Relaxed structures: Y2Cu2Ga

Films of Y2Cu2Ga with (110) faces were cut to different thicknesses. Each has the bulk's composition, and bare surfaces. Indices refer to the conventional cell of the ordered crystal (Cmmm). The in-plane lattice was held at the bulk's, and all atoms relaxed.

The (110) surface of Y2Cu2Ga (Cmmm), 3.9 Å film, relaxed in r2SCAN (VASP):
5
Lattice="3.6234 0 0 0 7.0604 0 0 0 15.9023" pbc="T T F"
Y 0 5.496 6.843
Cu 1.812 3.046 7.016
Ga 1.812 0.592 7.951
Cu 1.812 5.199 8.886
Y 0 2.749 9.059

The (110) surface of Y2Cu2Ga (Cmmm), 3.9 Å film, relaxed in PBEsol (VASP):
5
Lattice="3.5698 0 0 0 6.986 0 0 0 15.9023" pbc="T T F"
Y 0 5.415 6.835
Cu 1.785 3.019 7.029
Ga 1.785 0.586 7.951
Cu 1.785 5.139 8.874
Y 0 2.743 9.068

The (110) surface of Y2Cu2Ga (Cmmm), 7.7 Å film, relaxed in r2SCAN (VASP):
10
Lattice="3.6234 0 0 0 7.0604 0 0 0 19.7756" pbc="T T F"
Y 0 5.785 6.716
Cu 1.812 3.21 7.114
Ga 1.812 0.726 7.972
Cu 1.812 5.084 8.699
Y 0 2.848 9.337
Y 0 6.581 10.439
Cu 1.812 4.346 11.077
Ga 1.812 1.643 11.804
Cu 1.812 6.22 12.662
Y 0 3.645 13.059

The (110) surface of Y2Cu2Ga (Cmmm), 7.7 Å film, relaxed in PBEsol (VASP):
10
Lattice="3.5698 0 0 0 6.986 0 0 0 19.7756" pbc="T T F"
Y 0 5.673 6.726
Cu 1.785 3.155 7.13
Ga 1.785 0.695 7.996
Cu 1.785 5.036 8.707
Y 0 2.816 9.336
Y 0 6.514 10.44
Cu 1.785 4.294 11.069
Ga 1.785 1.649 11.779
Cu 1.785 6.175 12.646
Y 0 3.657 13.049
